Relaxed structures: Cu2CdGeSe4

The Cu and Cd atoms of Cu2CdGeSe4 were arranged in different patterns on the sites that they share. All patterns used one cell of 16 atoms with 6 of these sites, and the atoms and the lattice relaxed.

Cu2CdGeSe4 (Fmm2), relaxed in PBEsol (GPAW):
{"group": "Fmm2", "cell": {"a": 8.115, "b": 8.12, "c": 11.033}, "sites": [["Cd", "4a", 0, 0, 0.9999], ["Cu", "8b", 0.25, 0.25, 0.25], ["Ge", "4a", 0, 0, 0.5001], ["Se", "8c", 0, 0.2331, 0.6365], ["Se", "8d", 0.233, 0, 0.3635]]}

Cu2CdGeSe4 (C2), relaxed in r2SCAN (VASP):
{"group": "C2", "cell": {"a": 8.057, "b": 11.44, "c": 5.697, "beta": 134.99}, "sites": [["Cd", "2b", 0, 0.2498, 0.5], ["Cu", "2a", 0, 0.0004, 0], ["Cu", "2b", 0, 0.7502, 0.5], ["Ge", "2a", 0, 0.4998, 0], ["Se", "4c", 0.2297, 0.6179, 0.963], ["Se", "4c", 0.2333, 0.882, 0.5034]]}

Cu2CdGeSe4 (C2), relaxed in PBEsol (GPAW):
{"group": "C2", "cell": {"a": 8.004, "b": 11.383, "c": 5.66, "beta": 134.98}, "sites": [["Cd", "2b", 0, 0.2499, 0.5], ["Cu", "2a", 0, 0.9999, 0], ["Cu", "2b", 0, 0.7501, 0.5], ["Ge", "2a", 0, 0.5, 0], ["Se", "4c", 0.2305, 0.881, 0.9636], ["Se", "4c", 0.2328, 0.619, 0.5024]]}

Cu2CdGeSe4 (Aem2), relaxed in r2SCAN (VASP):
{"group": "Aem2", "cell": {"a": 8.091, "b": 8.033, "c": 11.429}, "sites": [["Cd", "4b", 0.5, 0, 0.0067], ["Cu", "4a", 0, 0, 0.4941], ["Cu", "4c", 0.2306, 0.25, 0.7496], ["Ge", "4c", 0.2373, 0.25, 0.2512], ["Se", "4c", 0.0043, 0.25, 0.381], ["Se", "4c", 0.4982, 0.25, 0.8547], ["Se", "8d", 0.2276, 0.0017, 0.1314]]}

Cu2CdGeSe4 (Aem2), relaxed in PBEsol (GPAW):
{"group": "Aem2", "cell": {"a": 8.036, "b": 7.982, "c": 11.369}, "sites": [["Cd", "4b", 0.5, 0, 0.0072], ["Cu", "4a", 0, 0, 0.4936], ["Cu", "4c", 0.2328, 0.25, 0.7497], ["Ge", "4c", 0.2383, 0.25, 0.2511], ["Se", "4c", 0.001, 0.25, 0.3813], ["Se", "4c", 0.4949, 0.25, 0.8567], ["Se", "8d", 0.2272, 0.0013, 0.6302]]}

Cu2CdGeSe4 (P1), relaxed in r2SCAN (VASP):
16
Lattice="-2.8678 -2.8577 -5.6219 -2.87 -2.8759 5.6324 -5.7442 5.74 -0.0084" pbc="T T T"
Cu -5.732 -2.951 -2.724
Se -4.167 -1.559 -1.55
Se -7.165 1.649 -1.415
Cu -5.749 -5.621 0.005
Ge -2.922 -2.859 0.037
Cd -5.728 -0.1 0.006
Se -1.566 -1.317 1.29
Se -4.288 -4.278 1.415
Se -4.095 1.429 1.455
Se -7.282 -1.564 1.562
Cu -8.592 0.089 2.73
Cu -5.657 -2.876 2.807
Cd -5.852 2.882 2.809
Se -4.327 -1.431 4.19
Se -7.296 1.327 4.345
Ge -5.694 -0.019 5.592

Cu2CdGeSe4 (P1), relaxed in PBEsol (GPAW):
16
Lattice="-2.8465 -2.8399 -5.5906 -2.8522 -2.8543 5.601 -5.7089 5.7044 -0.0046" pbc="T T T"
Cu -5.691 -2.932 -2.707
Se -4.154 -1.53 -1.548
Se -7.107 1.632 -1.419
Cu -5.698 -5.599 0.004
Ge -2.904 -2.842 0.041
Cd -5.695 -0.088 0.006
Se -1.537 -1.291 1.293
Se -4.285 -4.262 1.425
Se -4.078 1.408 1.459
Se -7.219 -1.534 1.569
Cu -8.541 0.087 2.712
Cu -5.63 -2.849 2.797
Cd -5.807 2.865 2.792
Se -4.282 -1.441 4.162
Se -7.268 1.339 4.304
Ge -5.657 -0.011 5.558
